Rb2Ni2Si2O7 (P-31m)

The starting structure is that of K2Mg2Si2O7 (P-31m), with Mg replaced by Ni, and K replaced by Rb.

VASP relaxed the atoms and the lattice in PBE+U, with PBE PAW potentials (O, Si, Ni_pv, Rb_sv), a 520 eV cutoff, Gaussian smearing of 0.05 eV, U = 6.2 eV on Ni d and 5×5×2 k-points along the computed cell's own vectors. r2SCAN was run once at that geometry, with no U, from the same starting spins. The spins are collinear and spin–orbit coupling is left out, so no moment has an orbital part. An atom's moment is the part within a sphere round it, so the atoms' moments needn't add up to the cell's. In a test, such moments on V to Ni lay typically 0.2 to 0.4 μB from measured ordered moments. In a test, a search of spin orders like the one below ended with antiparallel spins for three in four known antiferromagnets, and with parallel ones for seven in eight ferromagnets.

Computing times, on virtual CPUs of a shared Intel Xeon server
Method | k-points | Work | Runs | Total CPU time
PBE+U (VASP) | 5×5×2 | 1 cell of 26 atoms, relaxed | 7 | 97 min
r2SCAN (VASP) | 5×5×2 | 1 cell of 26 atoms, fixed geometry | 1 | 37 min
A total includes any relaxation, mostly from another method's geometry, and further runs for band edges, spin states, other properties or references, whose cells and meshes can differ.

The PBE+U formation energy is against the pure elements, each relaxed by the same method but with no U on Ni. It includes the fitted corrections of Wang et al. (2021) that the Materials Project uses: −0.687 eV for each O and −2.541 eV for each Ni. In a test on known compounds, such values lay typically 0.05 eV per atom from measured enthalpies, and over 0.18 in one case of ten. It doesn't show whether the crystal is stable against other compounds.

Net spin moment of the 26-atom cell: PBE+U gives 0.00 μB, r2SCAN gives 0.00 μB
Formation energy: PBE+U gives −2.269 eV/atom
Volume: PBE+U gives 12.08 Å³ per atom

In PBE+U the state given has antiparallel spins that cancel, and a gap at the computed k-points. Its spins started with sizes of 3 μB on Ni. The cell was doubled to hold this order. The crystal was first relaxed from a start with parallel spins, and two other patterns of signs were then tried at that geometry. The lower lay 2 meV per atom of Ni below the first state, so it was relaxed in its turn and is the one given. The first had parallel spins, with a net moment of 8.00 μB for this cell. So small a difference leaves the true order open. The relaxation kept the symmetry of the atoms and their starting spins. Any distortions of under 0.02 Å were then averaged out.

The crystal is trigonal (P-31m). Its 26-atom cell in extended XYZ format, in Å:
26
Lattice="5.2045 0 0 -2.6022 4.5072 0 0 0 13.3889" pbc="T T T"
O 0 0 3.347
O 3.605 0 1.185
O 0.8 1.385 1.185
O -1.803 3.122 1.185
O 1.599 0 5.51
O 1.803 3.122 5.51
O -0.8 1.385 5.51
O 0 0 10.042
O 3.605 0 7.879
O 0.8 1.385 7.879
O -1.803 3.122 7.879
O 1.599 0 12.204
O 1.803 3.122 12.204
O -0.8 1.385 12.204
Si 0 0 5.098
Si 0 0 1.597
Si 0 0 11.792
Si 0 0 8.291
Ni 2.602 1.502 0
Ni 0 3.005 0
Ni 2.602 1.502 6.694
Ni 0 3.005 6.694
Rb 0 3.005 3.347
Rb 2.602 1.502 3.347
Rb 0 3.005 10.042
Rb 2.602 1.502 10.042

Spin moments in μB, in the same order of atoms:
PBE+U: 0.00 0.00 0.00 0.00 0.00 0.00 0.00 0.00 0.00 0.00 0.00 0.00 0.00 0.00 0.00 0.00 0.00 0.00 1.81 −1.81 −1.81 1.81 0.00 0.00 0.00 0.00
r2SCAN: 0.00 0.00 0.00 0.00 0.00 0.00 0.00 0.00 0.00 0.00 0.00 0.00 0.00 0.00 0.00 0.00 0.00 0.00 1.72 −1.72 −1.72 1.72 0.00 0.00 0.00 0.00